HgInGaS4 (P2)

HgInGaS4 was derived from HgIn2Te4 (I-4) by replacing Te by S, then making a 2 + 2 superlattice of In and Ga (001) planes.

Method
The geometry is from PBEsol (VASP, 450 eV cutoff) under symmetry constraints. Single-point runs followed with the hybrid HSE06@PBE (GPAW). Values from the machine-learned potential PET-OMat-S follow a separate relaxation.

Computing times, on virtual CPUs of a shared Intel Xeon server
Method | k-points | One run
PBEsol (VASP) | 5×5×3 | not given
LAK (VASP) | 5×5×3 | not given
HSE06@PBE (GPAW) | 3×3×2 | 4.7 min on 4 CPUs
PET-OMat-S | n/a | under 1 s on 1 CPU
One run is the wall time to compute the 14-atom cell from scratch, at fixed geometry with those k-points, plus any analysis of its bands, orbitals and charges, which differs between methods.

Spin-orbit coupling is left out of the properties listed below, though the crystal holds Hg. The formation energy's elemental references include the S8 molecule.

Structure
{"space_group": "P2 (No. 3)", "abc_angstrom": [5.56, 10.693, 5.589], "angles": [90, 90, 90], "sites": [["Ga", "1c", 0.5, 0.2563, 0], ["In", "1b", 0, 0.7436, 0.5], ["In", "1d", 0.5, 0.0083, 0.5], ["Ga", "1a", 0, 0.4916, 0], ["S", "2e", 0.2525, 0.1524, 0.2599], ["S", "2e", 0.2464, 0.623, 0.2123], ["S", "2e", 0.228, 0.3611, 0.7653], ["S", "2e", 0.7243, 0.8635, 0.239], ["Hg", "1a", 0, 0.0074, 0], ["Hg", "1d", 0.5, 0.4928, 0.5]]}

Stability
At 0 K, PET-OMat-S finds no imaginary vibration in a supercell of 56 atoms.

Properties
Band gap (eV): PBEsol gives 1.30, HSE06@PBE gives 2.29
Formation energy (eV/atom): PBEsol gives −0.516, PET-OMat-S gives −0.497
Volume per atom (Å³): PBEsol gives 23.73, PET-OMat-S gives 25.43
Bulk modulus (GPa): PET-OMat-S gives 31

In PBEsol the gap is direct in this ordered cell; the valence edge is mainly S p.